Computed properties of As4O2Se3S (Cm)

As4O2Se3S was modelled from Sb2OS2 (C2/m) by replacing Sb by As, then replacing 75% of the S by Se in an ordered pattern.

The geometry is from HSE06+D3 (VASP, 520 eV cutoff) under symmetry constraints. Values from r2SCAN+D3(BJ) (VASP) and the machine-learned potential SevenNet-0+D3(BJ) follow a separate relaxation.

Computing times, on virtual CPUs of a shared Intel Xeon server
Method | k-points | One run
HSE06+D3 (VASP) | 4×4×2 | 9.7 min on 16 CPUs
r2SCAN+D3(BJ) (VASP) | 7×7×3 | 4.5 min on 2 CPUs
r2SCAN+rVV10 (VASP) | 7×7×3 | 8.2 min on 2 CPUs
DSH (VASP) | 4×4×2 | 5 min on 16 CPUs
SevenNet-0+D3(BJ) | n/a | under 1 s on 1 CPU
One run is the wall time to compute the 10-atom cell from scratch, at fixed geometry with those k-points, plus any analysis of its bands, orbitals and charges, which differs between methods. One run of DSH (VASP) leaves out the run for its permittivity. Semilocal runs correct the energies, forces and stresses of HSE06+D3 (VASP) for a coarse k-mesh, and a single run's time leaves them out.

A machine-learned potential finds that this structure, once disturbed, distorts and gains at least 18 meV per atom. The formation energy's elemental references include the S8 molecule. HSE06+D3 (VASP): In tests on layered crystals, this functional mostly had a layer's own lattice within 1%, but put the layers 2 to 3% too far apart. The HSE06+D3 k-mesh is coarse, which can put its gap about 0.05 eV off.

The crystal is monoclinic (Cm). Its primitive cell in POSCAR format:
As4O2Se3S
1.0
5.4665 -1.9499 -0.0258
5.4665 1.9499 -0.0258
-2.0855 0 9.7162
O S Se As
2 1 3 4
Direct
0.2696 0.2696 0.0688
0.7447 0.7447 0.937
0.3358 0.3358 0.4186
0.6445 0.6445 0.5844
0.4061 0.4061 0.7976
0.597 0.597 0.1938
0.1289 0.1289 0.3811
0.8641 0.8641 0.6119
0.2129 0.2129 0.883
0.7965 0.7965 0.1238

Property | HSE06+D3 | r2SCAN+D3(BJ) | SevenNet-0+D3(BJ)
Band gap (eV) | 1.56 | 1.09 | n/a
Formation energy (eV/atom) | n/a | −0.450 | −0.408
Volume per atom (Å³) | 20.69 | 20.34 | 20.46
Harmonic-mean electron mass (m_e) | 0.399 | 0.371 | n/a
Harmonic-mean hole mass (m_e) | 0.63 | 0.66 | n/a

In HSE06+D3 the gap is indirect.

At 0 K, SevenNet-0+D3(BJ) finds it unstable, with imaginary vibration at the zone centre (down to 191i cm⁻¹).